Relaxed structures: RbInW2O8

The amount of P in RbInW2O8 was varied, by putting it in place of one O atom (1-fold site) in cells of 36 and 12 atoms. In each cell the atoms and the lattice relaxed.

RbInW2O8 (P-3m1), relaxed in PBEsol0:
{"group": "P-3m1", "cell": {"a": 5.837, "c": 7.556}, "sites": [["In", "1b", 0, 0, 0.5], ["O", "2d", "1/3", "2/3", 0.03], ["O", "6i", 0.1665, 0.333, 0.3309], ["Rb", "1a", 0, 0, 0], ["W", "2d", "1/3", "2/3", 0.2579]]}

P substituting for O (1-fold site) in RbInW2O8 (P-3m1), 4.17% P, spin-polarized, relaxed in r2SCAN:
{"group": "R3", "cell": {"a": 10.204, "c": 22.846}, "sites": [["In", "9b", 0.0007, 0.6668, 0.8342], ["O", "3a", 0, 0, 0.0113], ["O", "3a", 0, 0, 0.678], ["O", "9b", 0.0002, 0.4971, 0.221], ["O", "9b", 0.0009, 0.344, 0.3238], ["O", "9b", 0.0014, 0.5018, 0.5581], ["O", "9b", 0.0032, 0.8349, 0.778], ["O", "9b", 0.1663, 0.8315, 0.2242], ["O", "9b", 0.1671, 0.166, 0.1115], ["O", "9b", 0.1672, 0.6687, 0.1102], ["P", "3a", 0, 0, 0.3202], ["Rb", "9b", 0.0005, 0.6495, 0.3339], ["W", "3a", 0, 0, 0.0873], ["W", "3a", 0, 0, 0.4208], ["W", "3a", 0, 0, 0.7541], ["W", "9b", 0.0002, 0.3328, 0.2479]]}

P substituting for O (1-fold site) in RbInW2O8 (P-3m1), 4.17% P, spin-polarized, relaxed in PBEsol:
{"group": "R3", "cell": {"a": 10.192, "c": 22.841}, "sites": [["In", "9b", 0.0001, 0.667, 0.5009], ["O", "3a", 0, 0, 0.0111], ["O", "3a", 0, 0, 0.3445], ["O", "9b", 0.0002, 0.497, 0.5546], ["O", "9b", 0.0007, 0.3433, 0.6575], ["O", "9b", 0.001, 0.5025, 0.8917], ["O", "9b", 0.0031, 0.8342, 0.1111], ["O", "9b", 0.1654, 0.8307, 0.558], ["O", "9b", 0.1666, 0.6685, 0.4429], ["O", "9b", 0.1666, 0.6675, 0.1112], ["P", "3a", 0, 0, 0.6531], ["Rb", "9b", 0.0003, 0.6496, 0.6672], ["W", "3a", 0, 0, 0.0873], ["W", "3a", 0, 0, 0.4207], ["W", "3a", 0, 0, 0.7536], ["W", "9b", 0.0001, 0.3322, 0.5814]]}

P substituting for O (1-fold site) in RbInW2O8 (P-3m1), 12.5% P, spin-polarized, relaxed in r2SCAN:
12
Lattice="5.9263 0 0 -2.9632 5.1323 0 0 0 7.6065" pbc="T T T"
Rb 0 0 0.051
W 0 3.422 2.055
O 0 1.713 2.568
O -1.48 4.276 2.568
O 1.48 4.276 2.568
In 0 0 3.86
O 1.492 0.861 5.107
O 4.434 0.861 5.107
O 2.963 3.41 5.107
W 2.963 1.711 5.671
O 2.963 1.711 7.411
P 0 3.422 7.369

P substituting for O (1-fold site) in RbInW2O8 (P-3m1), 12.5% P, spin-polarized, relaxed in PBEsol:
12
Lattice="5.9044 0 0 -2.9522 5.1134 0 0 0 7.5683" pbc="T T T"
Rb 0 0 0.047
W 0 3.409 2.023
O 0 1.698 2.534
O -1.482 4.264 2.534
O 1.482 4.264 2.534
In 0 0 3.839
O 1.481 0.855 5.1
O 4.424 0.855 5.1
O 2.952 3.404 5.1
W 2.952 1.704 5.67
P 0 3.409 7.298
O 2.952 1.704 7.415

P substituting for O (1-fold site) in RbInW2O8 (P-3m1), 12.5% P, spin-polarized, relaxed in PBEsol0:
12
Lattice="5.8717 0 0 -2.9358 5.085 0 0 0 7.5526" pbc="T T T"
Rb 0 0 0.048
W 0 3.39 2.036
O 0 1.698 2.551
O -1.465 4.236 2.551
O 1.465 4.236 2.551
In 0 0 3.834
O 1.477 0.853 5.072
O 4.394 0.853 5.072
O 2.936 3.379 5.072
W 2.936 1.695 5.639
P 0 3.39 7.303
O 2.936 1.695 7.364
